Tetragonal Cs2O8IBr from first principles

Cs2O8IBr was derived from CsO4Br (I41/amd) by replacing 50% of the Br by I in an ordered pattern.

Method
The geometry is from HSE06 (VASP, 520 eV cutoff) under symmetry constraints. Values from r2SCAN (VASP) and the machine-learned potential MACE-MPA-0 follow a separate relaxation.

Computing times, on virtual CPUs of a shared Intel Xeon server
Method | k-points | One run
HSE06 (VASP) | 3×3×3 | 5.8 min on 16 CPUs
r2SCAN (VASP) | 5×5×5 | 3.5 min on 2 CPUs
mBEEF (VASP) | 5×5×5 | 7.4 min on 1 CPU
revTPSS (VASP) | 5×5×5 | 8.3 min on 1 CPU
HSE06+BSE (VASP) | 4×4×4 | 18 min on 16 CPUs
MACE-MPA-0 | n/a | under 1 s on 1 CPU
One run is the wall time to compute the 12-atom cell from scratch, at fixed geometry with those k-points, plus any analysis of its bands, orbitals and charges, which differs between methods. Semilocal runs correct the energies, forces and stresses of HSE06 (VASP) for a coarse k-mesh, and a single run's time leaves them out. The time of a method with +BSE in its name includes its semilocal bands and screening, but not the run whose gap it borrows.

Spin-orbit coupling is left out of the properties listed below, though the crystal holds I. The formation energy's elemental references include the Br2 molecule and the I2 molecule. The HSE06 k-mesh is coarse, which can put its gap about 0.05 eV off.

Structure
The crystal is tetragonal (I-4m2). Its primitive cell in POSCAR format:
Cs2O8IBr
1.0
0 -5.9769 0
-5.9769 0 0
2.9885 -2.9885 -7.4231
O I Br Cs
8 1 1 2
Direct
0.1769 0.0665 0.1331
0.5901 0.6879 0.3758
0.6879 0.5901 0.6242
0.0665 0.1769 0.8669
0.69 0.0665 0.1331
0.0341 0.6879 0.3758
0.6879 0.0341 0.6242
0.0665 0.69 0.8669
0 0 0
0.75 0.75 0.5
0.25 0.25 0.5
0.5 0.5 0

Properties
Band gap (eV): HSE06 gives 4.83, r2SCAN gives 3.33
Formation energy (eV/atom): HSE06 gives −0.540, r2SCAN gives −0.662, MACE-MPA-0 gives −0.771
Volume per atom (Å³): HSE06 gives 22.10, r2SCAN gives 21.14, MACE-MPA-0 gives 23.52
Bulk modulus (GPa): MACE-MPA-0 gives 14

In HSE06 the gap is direct; the valence edge is mainly O p; the conduction edge is mainly O p and I s. In GPAW, PBEsol gives a band gap of 2.71 eV (while in VASP it gives 2.46 eV) and a formation energy of −0.503 eV/atom (while in VASP it gives −0.671 eV/atom). Excitons were added by the Bethe-Salpeter equation (HSE06+BSE, in VASP), on r2SCAN bands moved rigidly to the gap of HSE06. In tests, such excitons' binding energies lay 10 to 90% above those of published calculations. The ions are held still. In a polar crystal their screening weakens the real binding, at times severalfold if it is well under 1 eV. HSE06's gap is often 1 to 3 eV too narrow in a wide-gap crystal, and about 1 eV in a thin film, which puts the excitons too low by as much, and an index up to 15% too high. In HSE06+BSE, the lowest direct exciton's binding energy is 3.24 eV and the lowest bright exciton's energy is 2.98 eV. The binding energy counts from the smallest direct gap, and that exciton is dark or weak.

Stability
At 0 K, MACE-MPA-0 finds no imaginary vibration in a supercell of 48 atoms.